Relaxed structures: Bi6TeSe5

One point defect at a time was put into Bi6TeSe5: Se vacancy (site 2 of 5); Se vacancy (site 5 of 5); Se-on-Bi antisite (site 1 of 6). The perfect cell has 36 atoms. Its lattice was held, and the atoms relaxed.

Bi6TeSe5 (P3m1), relaxed in PBE+D3(BJ) (GPAW):
{"group": "P3m1", "cell": {"a": 4.254, "c": 22.756}, "sites": [["Bi", "1a", 0, 0, 0.2857], ["Bi", "1a", 0, 0, 0.5354], ["Bi", "1b", "1/3", "2/3", 0.1232], ["Bi", "1b", "1/3", "2/3", 0.8883], ["Bi", "1c", "2/3", "1/3", 0.457], ["Bi", "1c", "2/3", "1/3", 0.706], ["Se", "1a", 0, 0, 0.0572], ["Se", "1b", "1/3", "2/3", 0.3537], ["Se", "1b", "1/3", "2/3", 0.638], ["Se", "1c", "2/3", "1/3", 0.2056], ["Se", "1c", "2/3", "1/3", 0.9541], ["Te", "1a", 0, 0, 0.796]]}

A neutral Se vacancy (site 2 of 5) in Bi6TeSe5 (P3m1), 36-atom cell, relaxed in PBE+D3(BJ) (GPAW):
{"group": "P31m", "cell": {"a": 7.369, "c": 22.756}, "sites": [["Bi", "1a", 0, 0, 0.1196], ["Bi", "1a", 0, 0, 0.8764], ["Bi", "2b", "1/3", "2/3", 0.1133], ["Bi", "2b", "1/3", "2/3", 0.8763], ["Bi", "3c", 0, 0.3032, 0.299], ["Bi", "3c", 0, 0.3382, 0.5384], ["Bi", "3c", 0, 0.6667, 0.7128], ["Bi", "3c", 0, 0.6719, 0.4596], ["Se", "1a", 0, 0, 0.6453], ["Se", "2b", "1/3", "2/3", 0.3597], ["Se", "2b", "1/3", "2/3", 0.6444], ["Se", "3c", 0, 0.3331, 0.7936], ["Se", "3c", 0, 0.3332, 0.0489], ["Se", "3c", 0, 0.6663, 0.9426], ["Te", "3c", 0, 0.6596, 0.2082]]}

A neutral Se vacancy (site 5 of 5) in Bi6TeSe5 (P3m1), 36-atom cell, relaxed in PBE+D3(BJ) (GPAW):
{"group": "P31m", "cell": {"a": 7.369, "c": 22.756}, "sites": [["Bi", "1a", 0, 0, 0.2891], ["Bi", "1a", 0, 0, 0.5413], ["Bi", "2b", "1/3", "2/3", 0.2943], ["Bi", "2b", "1/3", "2/3", 0.5418], ["Bi", "3c", 0, 0.3341, 0.4637], ["Bi", "3c", 0, 0.3342, 0.715], ["Bi", "3c", 0, 0.6671, 0.8787], ["Bi", "3c", 0, 0.6848, 0.1101], ["Se", "1a", 0, 0, 0.7966], ["Se", "2b", "1/3", "2/3", 0.0494], ["Se", "2b", "1/3", "2/3", 0.7955], ["Se", "3c", 0, 0.3282, 0.9451], ["Se", "3c", 0, 0.6655, 0.3607], ["Se", "3c", 0, 0.6662, 0.6469], ["Te", "3c", 0, 0.3393, 0.2014]]}

A neutral Se-on-Bi antisite (site 1 of 6) in Bi6TeSe5 (P3m1), 36-atom cell, relaxed in PBE+D3(BJ) (GPAW):
{"group": "P31m", "cell": {"a": 7.369, "c": 22.756}, "sites": [["Bi", "1a", 0, 0, 0.712], ["Bi", "2b", "1/3", "2/3", 0.4624], ["Bi", "2b", "1/3", "2/3", 0.7126], ["Bi", "3c", 0, 0.3334, 0.8757], ["Bi", "3c", 0, 0.3335, 0.1125], ["Bi", "3c", 0, 0.6659, 0.2959], ["Bi", "3c", 0, 0.6683, 0.5425], ["Se", "1a", 0, 0, 0.4811], ["Se", "1a", 0, 0, 0.9415], ["Se", "2b", "1/3", "2/3", 0.9414], ["Se", "3c", 0, 0.3326, 0.3639], ["Se", "3c", 0, 0.3366, 0.6433], ["Se", "3c", 0, 0.6658, 0.0467], ["Se", "3c", 0, 0.669, 0.7915], ["Te", "1a", 0, 0, 0.2058], ["Te", "2b", "1/3", "2/3", 0.2054]]}
